Relaxed structures: Pd7Se2

Films of Pd7Se2 with (010) faces were cut to different thicknesses. Each has the bulk's composition, and bare surfaces. The in-plane lattice was held at the bulk's, and all atoms relaxed.

Pd7Se2 (P21/c), relaxed in PBEsol (VASP):
{"group": "P2_1/c", "cell": {"a": 5.529, "b": 5.346, "c": 9.355, "beta": 93.68}, "sites": [["Pd", "2b", 0.5, 0, 0], ["Pd", "4e", 0.0326, 0.601, 0.3524], ["Pd", "4e", 0.206, 0.0828, 0.4258], ["Pd", "4e", 0.4265, 0.1572, 0.7072], ["Se", "4e", 0.2251, 0.7286, 0.1217]]}

The (010) surface of Pd7Se2 (P21/c), 5.3 Å film, relaxed in PBEsol (VASP):
18
Lattice="9.3554 0.0004 0 -0.3548 5.5174 0 0 0 18.1164" pbc="T T F"
Pd 2.316 2.099 6.482
Se 6.339 0.931 6.927
Se 2.364 4.23 7.463
Pd 0.085 3.151 7.768
Pd 4.793 4.445 7.866
Pd 1.106 0.418 8.039
Pd 4.374 1.665 8.077
Pd 7.529 5.28 8.317
Pd 6.919 2.61 8.646
Pd 2.242 2.61 9.47
Pd 2.852 5.28 9.8
Pd 9.051 1.666 10.039
Pd 5.783 0.418 10.077
Pd 0.115 4.445 10.25
Pd 4.763 3.151 10.348
Se 7.042 4.23 10.653
Se 1.661 0.931 11.19
Pd 6.994 2.099 11.634

The (010) surface of Pd7Se2 (P21/c), 8.0 Å film, relaxed in PBEsol (VASP):
27
Lattice="9.3554 0.0004 0 -0.3548 5.5174 0 0 0 20.7888" pbc="T T F"
Se 5.429 1.698 6.574
Pd 7.136 0.07 7.449
Pd 2.163 2.614 7.398
Pd 4.587 3.936 7.467
Pd 9.042 1.985 7.838
Pd 1.042 5.416 7.918
Pd 4.002 0.928 8.313
Se 8.368 4.177 8.539
Pd 6.511 2.461 8.62
Se 2.795 4.134 9.149
Pd 5.571 5.256 9.839
Pd 1.536 1.895 9.933
Pd 8.336 0.985 10.26
Pd 4.5 2.759 10.394
Pd 0.664 4.533 10.528
Pd 3.43 0.262 10.95
Pd 7.465 3.622 10.856
Se 6.206 1.384 11.639
Pd 2.49 3.057 12.168
Se 0.633 1.341 12.25
Pd 4.999 4.59 12.476
Pd 7.959 0.101 12.871
Pd -0.041 3.533 12.951
Pd 4.414 1.582 13.322
Pd 1.865 5.447 13.339
Pd 6.838 2.904 13.391
Se 3.572 3.82 14.215

The (010) surface of Pd7Se2 (P21/c), 10.7 Å film, relaxed in PBEsol (VASP):
36
Lattice="9.3554 0.0004 0 -0.3548 5.5174 0 0 0 23.4613" pbc="T T F"
Se 5.765 1.082 6.563
Pd 2.412 2.994 7.136
Pd 7.742 0.071 7.547
Pd -0.082 2.343 7.596
Pd 4.956 4.313 7.552
Pd 0.884 5.495 8.201
Pd 4.035 1.207 8.25
Pd 6.541 2.376 8.494
Se 2.941 4.469 8.884
Se 8.356 3.987 8.994
Pd 1.821 2.303 9.674
Pd 5.824 5.452 9.944
Pd 8.641 1.135 9.992
Pd 4.464 3.051 10.277
Pd 0.488 4.478 10.869
Pd 3.346 0.23 10.982
Pd 7.248 3.24 11.135
Se 5.625 1.435 11.697
Se 0.948 1.434 11.764
Pd 2.57 3.24 12.326
Pd 8.024 0.23 12.479
Pd 5.165 4.478 12.593
Pd 9.141 3.051 13.184
Pd 3.964 1.135 13.47
Pd 1.147 5.452 13.518
Pd 6.498 2.303 13.787
Se 3.679 3.987 14.467
Se 7.619 4.47 14.577
Pd 1.863 2.375 14.967
Pd 8.713 1.207 15.211
Pd 5.562 5.495 15.26
Pd 3.065 0.071 15.915
Pd 4.595 2.343 15.865
Pd 0.278 4.313 15.909
Pd 7.089 2.994 16.326
Se 1.087 1.082 16.898
